Relaxed structures: ScZr

The amount of W in ScZr was varied, by putting it in place of one Sc atom (site 2 of 5) in cells of 40 and 10 atoms. In each cell the atoms and the lattice relaxed.

ScZr (P3m1), relaxed in r2SCAN (VASP):
{"group": "P3m1", "cell": {"a": 3.283, "c": 25.804}, "sites": [["Sc", "1b", "1/3", "2/3", 0.7493], ["Sc", "1b", "1/3", "2/3", 0.9472], ["Sc", "1c", "2/3", "1/3", 0.0527], ["Sc", "1c", "2/3", "1/3", 0.251], ["Sc", "1c", "2/3", "1/3", 0.4499], ["Zr", "1b", "1/3", "2/3", 0.1504], ["Zr", "1b", "1/3", "2/3", 0.3508], ["Zr", "1b", "1/3", "2/3", 0.5512], ["Zr", "1c", "2/3", "1/3", 0.6482], ["Zr", "1c", "2/3", "1/3", 0.8492]]}

W substituting for Sc (site 2 of 5) in ScZr (P3m1), 5% W, relaxed in r2SCAN (VASP):
{"group": "P3m1", "cell": {"a": 6.53, "c": 25.698}, "sites": [["Sc", "1a", 0, 0, 0.9462], ["Sc", "1c", "2/3", "1/3", 0.0505], ["Sc", "1c", "2/3", "1/3", 0.251], ["Sc", "1c", "2/3", "1/3", 0.4516], ["Sc", "3d", 0.1665, 0.333, 0.0512], ["Sc", "3d", 0.1667, 0.3334, 0.2511], ["Sc", "3d", 0.1672, 0.3343, 0.4518], ["Sc", "3d", 0.5003, 0.0006, 0.9443], ["Sc", "3d", 0.5011, 0.0022, 0.7492], ["W", "1a", 0, 0, 0.7477], ["Zr", "1a", 0, 0, 0.15], ["Zr", "1a", 0, 0, 0.3519], ["Zr", "1a", 0, 0, 0.5538], ["Zr", "1c", "2/3", "1/3", 0.6494], ["Zr", "1c", "2/3", "1/3", 0.8476], ["Zr", "3d", 0.003, 0.5015, 0.5538], ["Zr", "3d", 0.1584, 0.3168, 0.8438], ["Zr", "3d", 0.162, 0.324, 0.6535], ["Zr", "3d", 0.5001, 0.0002, 0.3518], ["Zr", "3d", 0.5008, 0.0016, 0.1496]]}

W substituting for Sc (site 2 of 5) in ScZr (P3m1), 5% W, relaxed in PBE (VASP):
{"group": "P3m1", "cell": {"a": 6.508, "c": 25.659}, "sites": [["Sc", "1a", 0, 0, 0.9466], ["Sc", "1c", "2/3", "1/3", 0.0503], ["Sc", "1c", "2/3", "1/3", 0.2507], ["Sc", "1c", "2/3", "1/3", 0.4514], ["Sc", "3d", 0.1666, 0.3333, 0.0507], ["Sc", "3d", 0.1667, 0.3335, 0.2508], ["Sc", "3d", 0.1672, 0.3343, 0.4517], ["Sc", "3d", 0.5001, 0.0002, 0.9452], ["Sc", "3d", 0.5013, 0.0026, 0.7494], ["W", "1a", 0, 0, 0.7483], ["Zr", "1a", 0, 0, 0.1496], ["Zr", "1a", 0, 0, 0.3516], ["Zr", "1a", 0, 0, 0.5534], ["Zr", "1c", "2/3", "1/3", 0.6495], ["Zr", "1c", "2/3", "1/3", 0.8485], ["Zr", "3d", 0, 0.5, 0.3514], ["Zr", "3d", 0.0027, 0.5013, 0.5532], ["Zr", "3d", 0.1591, 0.3182, 0.8446], ["Zr", "3d", 0.1621, 0.3241, 0.6536], ["Zr", "3d", 0.5004, 0.0008, 0.1495]]}

W substituting for Sc (site 2 of 5) in ScZr (P3m1), 20% W, relaxed in r2SCAN (VASP):
10
Lattice="1.5509 -2.8062 -0.0056 -3.2057 -0.06 0.0056 0.0423 -0.0244 -25.2621" pbc="T T T"
Sc -1.602 -0.995 -23.707
Zr 0.133 -1.996 -21.048
W -2.209 -0.644 -18.905
Zr 0.129 -1.994 -16.759
Zr -1.628 -0.979 -14.129
Sc 0.028 -1.936 -11.527
Zr -1.607 -0.992 -8.934
Sc 0.037 -1.941 -6.337
Zr -1.61 -0.99 -3.704
Sc 0.039 -1.942 -1.163

W substituting for Sc (site 2 of 5) in ScZr (P3m1), 20% W, relaxed in PBE (VASP):
10
Lattice="1.5423 -2.7929 -0.0062 -3.1898 -0.0608 0.0062 0.0468 -0.027 -25.3288" pbc="T T T"
Sc -1.564 -1.008 -23.797
Zr 0.137 -1.99 -21.135
W -2.191 -0.646 -18.963
Zr 0.139 -1.991 -16.798
Zr -1.629 -0.971 -14.14
Sc 0.015 -1.92 -11.548
Zr -1.598 -0.988 -8.942
Sc 0.025 -1.925 -6.344
Zr -1.597 -0.989 -3.718
Sc 0.032 -1.93 -1.163
